Relaxed structures: Sc6In2O

In Sc6In2O, a fraction x of the Sc atoms was replaced by Lu. Every composition used one cell of 9 atoms with 6 of these sites, and the atoms and the lattice relaxed.

Sc6In2O (Fm-3m), relaxed in PBEsol (GPAW):
{"group": "Fm-3m", "cell": {"a": 8.872}, "sites": [["In", "8c", 0.25, 0.25, 0.25], ["O", "4a", 0, 0, 0], ["Sc", "24e", 0, 0, 0.2467]]}

Lu3Sc3In2O (Fmm2), relaxed in PBEsol (GPAW):
{"group": "Fmm2", "cell": {"a": 9.028, "b": 9.136, "c": 9.095}, "sites": [["In", "8b", 0.25, 0.25, 0.2502], ["Lu", "4a", 0, 0, 0.2496], ["Lu", "8c", 0, 0.2471, 0.5009], ["O", "4a", 0, 0, 0.9942], ["Sc", "4a", 0, 0, 0.7537], ["Sc", "8d", 0.2433, 0, 0.0001]]}

Lu5ScIn2O (I4mm), relaxed in PBEsol (GPAW):
{"group": "I4mm", "cell": {"a": 6.54, "c": 9.174}, "sites": [["In", "4b", 0, 0.5, 0.2497], ["Lu", "2a", 0, 0, 0.7521], ["Lu", "8c", 0.2495, 0.2495, 0.4994], ["O", "2a", 0, 0, 0.0065], ["Sc", "2a", 0, 0, 0.2444]]}

Lu6In2O (Fm-3m), relaxed in PBEsol (GPAW):
{"group": "Fm-3m", "cell": {"a": 9.293}, "sites": [["In", "8c", 0.25, 0.25, 0.25], ["Lu", "24e", 0, 0, 0.2496], ["O", "4a", 0, 0, 0]]}
